Relaxed structures: GaAl2Sb3

One point defect at a time was put into GaAl2Sb3: Sb vacancy (next to 4 Al); Sb vacancy (next to 3 Al and 1 Ga). The perfect cell has 24 atoms. Its lattice was held, and the atoms relaxed.

A neutral Sb vacancy (next to 4 Al) in GaAl2Sb3 (P3m1), 24-atom cell, relaxed in PBE (VASP):
23
Lattice="8.8079 0 0 -4.4039 7.6278 0 0 0 10.778" pbc="T T T"
Ga -0.003 0.059 0.007
Ga 2.172 3.732 0.083
Ga 6.629 3.734 0.077
Sb 4.401 0.012 2.629
Sb -2.046 3.632 2.83
Sb 2.03 3.629 2.837
Sb 4.398 7.57 2.753
Al -2.175 6.242 3.495
Al 2.165 6.239 3.497
Al 4.397 2.566 3.573
Al -0.014 2.237 4.306
Sb -2.286 6.386 6.231
Sb 2.281 6.388 6.231
Sb 4.403 2.497 6.275
Al 1.926 1.436 6.838
Al 6.887 1.441 6.824
Al 4.4 5.011 7.263
Al -0.002 5.594 7.338
Sb 6.681 1.309 9.649
Sb 2.127 1.306 9.658
Sb -0.002 5.088 9.946
Sb 4.399 5.068 10.022
Ga 4.406 0.102 10.624

A neutral Sb vacancy (next to 3 Al and 1 Ga) in GaAl2Sb3 (P3m1), 24-atom cell, spin-polarized, relaxed in PBE (VASP):
23
Lattice="8.8079 0 0 -4.4039 7.6278 0 0 0 10.778" pbc="T T T"
Ga -4.117 7.456 0.763
Sb 4.305 0.03 2.63
Sb 2.249 3.781 2.594
Sb 6.525 3.875 2.63
Al -2.549 6.55 3.2
Al 4.425 2.524 3.678
Al -0.035 2.897 3.667
Al 1.872 6.2 3.667
Sb -2.317 6.417 6.042
Sb -0.021 2.555 6.323
Sb 2.176 6.36 6.323
Sb 4.407 2.535 6.401
Al -0.126 5.152 7.123
Al 2.175 1.228 7.213
Al 4.422 5.121 7.213
Al 6.626 1.253 7.316
Sb 2.181 1.173 9.939
Sb -0.022 5.092 9.869
Sb 4.473 5.143 9.939
Sb 6.895 1.098 10.046
Ga 2.245 3.783 10.599
Ga 4.51 0.054 10.692
Ga 6.607 3.686 10.692
